Relaxed structures: MgZn5S3Se3

The amount of P in MgZn5S3Se3 was varied, by putting it in place of one S atom (next to 2 Mg and 2 Zn) in cells of 36 and 24 atoms. In each cell the atoms and the lattice relaxed.

P substituting for S (next to 2 Mg and 2 Zn) in MgZn5S3Se3 (Cm), 11.1% P, spin-polarized, relaxed in r2SCAN:
36
Lattice="-2.5199 0 8.9897 7.3348 -5.9311 0.0103 7.3348 5.9311 0.0103" pbc="T T T"
S 10.499 -2.024 1.003
S 3.164 0.047 0.993
P 10.507 1.977 1.023
S 7.225 -3.954 1.357
S 7.141 -0.017 1.36
S 7.141 3.971 1.36
Zn 8.346 1.977 1.884
Zn 8.361 -1.962 1.985
Zn 1.026 -0.015 1.975
Zn 5.097 -3.954 2.32
Zn 5.031 -0.004 2.42
Zn 5.031 3.958 2.42
Se 4.862 -1.995 3.827
Se 12.197 0.018 3.838
Se 4.863 1.977 3.85
Se 8.729 -1.972 4.404
Se 1.394 -0.005 4.393
Se 8.724 1.977 4.352
Zn 2.701 -1.992 4.962
Zn 10.036 0.015 4.972
Zn 2.699 1.977 4.978
Zn 6.573 -1.974 5.574
Zn -0.762 -0.003 5.564
Zn 6.588 1.977 5.583
S 6.391 -3.954 6.846
S 6.403 -0.003 6.863
S 6.403 3.957 6.863
Se 3.078 -1.982 7.38
Se 10.413 0.004 7.391
Se 3.088 1.977 7.393
Zn 4.368 -3.954 8.02
Zn 4.368 -0.008 8.016
Zn 4.368 3.962 8.016
Mg 0.799 1.977 8.543
Mg 0.807 -1.908 8.588
Mg 8.141 -0.069 8.598

P substituting for S (next to 2 Mg and 2 Zn) in MgZn5S3Se3 (Cm), 11.1% P, spin-polarized, relaxed in PBEsol:
36
Lattice="-2.5284 0 8.9799 7.2912 -5.8745 -0.0088 7.2912 5.8745 -0.0088" pbc="T T T"
S 10.428 -1.973 0.976
S 3.137 0.015 0.984
P 10.431 1.958 0.996
S 7.166 -3.916 1.338
S 7.097 -0.006 1.35
S 7.097 3.922 1.35
Zn 8.333 1.958 1.909
Zn 8.304 -1.94 1.955
Zn 1.012 -0.019 1.963
Zn 5.03 -3.916 2.3
Zn 4.996 -0.009 2.393
Zn 4.996 3.925 2.393
Se 4.824 -1.978 3.811
Se 12.115 0.02 3.802
Se 4.817 1.958 3.822
Se 8.659 -1.953 4.369
Se 1.368 -0.005 4.378
Se 8.638 1.958 4.365
Zn 2.679 -1.974 4.941
Zn 9.97 0.016 4.932
Zn 2.674 1.958 4.96
Zn 6.522 -1.957 5.55
Zn -0.769 -0.001 5.559
Zn 6.518 1.958 5.566
S 6.334 -3.916 6.815
S 6.326 -0.006 6.819
S 6.326 3.923 6.819
Se 3.063 -1.955 7.345
Se 10.354 -0.003 7.336
Se 3.048 1.958 7.367
Zn 4.331 -3.916 8
Zn 4.332 -0.001 8.01
Zn 4.332 3.917 8.01
Mg 0.793 -1.933 8.53
Mg 8.084 -0.025 8.521
Mg 0.773 1.958 8.539

P substituting for S (next to 2 Mg and 2 Zn) in MgZn5S3Se3 (Cm), 16.7% P, relaxed in r2SCAN:
24
Lattice="7.3508 -1.9413 -0.0104 0.0107 7.805 0.0248 -2.5495 -3.8776 9.0806" pbc="T T T"
S 3.168 0.004 0.985
P 3.178 3.882 1.044
S -0.194 1.959 1.378
S -0.162 5.87 1.4
Zn 1.019 0.014 1.987
Zn 1.086 3.913 1.984
Zn 5.036 0.011 2.411
Zn 5.037 3.945 2.379
Se 4.87 -1.93 3.89
Se 4.86 1.968 3.879
Se 1.374 0.021 4.422
Se 1.358 3.923 4.459
Zn 2.702 -1.939 5.01
Zn 2.705 1.975 5.02
Zn -0.766 0.018 5.64
Zn -0.78 3.912 5.638
S -0.968 -1.948 6.912
S -0.965 1.968 6.943
Se 3.091 -1.925 7.43
Se 3.09 1.989 7.444
Zn 4.381 -3.872 8.112
Zn 4.372 0.029 8.136
Mg 0.809 -1.93 8.576
Mg 0.817 1.983 8.611

P substituting for S (next to 2 Mg and 2 Zn) in MgZn5S3Se3 (Cm), 16.7% P, relaxed in PBEsol:
24
Lattice="7.3135 -1.9269 -0.0119 0.0119 7.7522 0.0251 -2.5392 -3.8512 9.0348" pbc="T T T"
S 3.148 0.006 0.996
P 3.16 3.855 1.057
S -0.193 1.946 1.369
S -0.159 5.829 1.391
Zn 1.011 0.013 1.978
Zn 1.069 3.883 1.978
Zn 5.014 0.011 2.394
Zn 5.024 3.918 2.367
Se 4.848 -1.918 3.867
Se 4.84 1.956 3.856
Se 1.364 0.022 4.399
Se 1.348 3.897 4.435
Zn 2.69 -1.927 4.979
Zn 2.695 1.963 4.989
Zn -0.763 0.022 5.613
Zn -0.776 3.886 5.613
S -0.973 -1.933 6.869
S -0.969 1.955 6.904
Se 3.078 -1.911 7.384
Se 3.077 1.977 7.4
Zn 4.36 -3.845 8.07
Zn 4.349 0.03 8.093
Mg 0.801 -1.911 8.532
Mg 0.809 1.965 8.572
